Monoclinic Pb2ZrRuO6 from first principles

Pb2ZrRuO6 was built from Sr2ZrRuO6 (C2/m; itself made from SrRuO3 by substitution) by replacing Sr by Pb.

The geometry is from PBE (VASP, 520 eV cutoff) under symmetry constraints. Values from the machine-learned potential SevenNet-0 follow a separate relaxation.

Computing times, on virtual CPUs of a shared server
Method | k-points | One run
PBE (VASP) | 6×6×6 | 3.4 min on 8 CPUs
MS2 (VASP) | 6×6×6 | 13 min on 8 CPUs
SevenNet-0 | n/a | under 1 s on 1 CPU
One run is the wall time to compute the 10-atom cell from scratch, at fixed geometry with those k-points, plus any analysis of its bands, orbitals and charges, which differs between methods.

The density of states is a broadened average over interpolated bands, and can be 20% or more from the value at the Fermi level itself. PBE often misses the gap of magnetic compounds like this one. The spins were started parallel, and another order may lie lower.

Monoclinic, C2/m (No. 12), with a = 9.936 Å, b = 5.755 Å, c = 5.791 Å, β = 125.4°
O 8j (0.469, 0.244, 0.213), 4i (0.256, 0, 0.702)
Pb 4i (0.249, 0, 0.239)
Zr 2c (0, 0, 1/2)
Ru 2b (0, 1/2, 0)

Property | PBE | SevenNet-0
Formation energy (eV/atom) | −1.741 | −1.709
Spin moment per atom (μB) | 0.20 | n/a
Volume per atom (Å³) | 13.49 | 13.57
Bulk modulus (GPa) | n/a | 162
Density of states at E_F (states/eV per atom) | 0.30 | n/a

It has no band gap in PBE, and the states at the Fermi level are mainly Ru d and O p.

At 0 K, SevenNet-0 finds it unstable, with imaginary vibration in a supercell of 80 atoms (down to 33i cm⁻¹).